Relaxed structures: Lu2Ge2O7

In Lu2Ge2O7, a fraction x of the Lu atoms was replaced by Y. Every composition used one cell of 11 atoms with 2 of these sites, and the atoms and the lattice relaxed.

YLuGe2O7 (C2), relaxed in r2SCAN+D3(BJ):
{"group": "C2", "cell": {"a": 6.93, "b": 9.009, "c": 4.927, "beta": 101.97}, "sites": [["Ge", "4c", 0.2282, 0.9996, 0.4119], ["Lu", "2a", 0, 0.6876, 0], ["O", "2b", 0, 0.0362, 0.5], ["O", "4c", 0.1024, 0.4939, 0.2734], ["O", "4c", 0.2283, 0.8385, 0.2154], ["O", "4c", 0.2492, 0.6571, 0.7873], ["Y", "2a", 0, 0.2979, 0]]}

Y2Ge2O7 (C2/m), relaxed in r2SCAN+D3(BJ):
{"group": "C2/m", "cell": {"a": 6.995, "b": 9.098, "c": 4.943, "beta": 101.97}, "sites": [["Ge", "4i", 0.2292, 0, 0.4114], ["O", "2c", 0, 0, 0.5], ["O", "4i", 0.1026, 0.5, 0.275], ["O", "8j", 0.2406, 0.1584, 0.2149], ["Y", "4g", 0, 0.3051, 0]]}
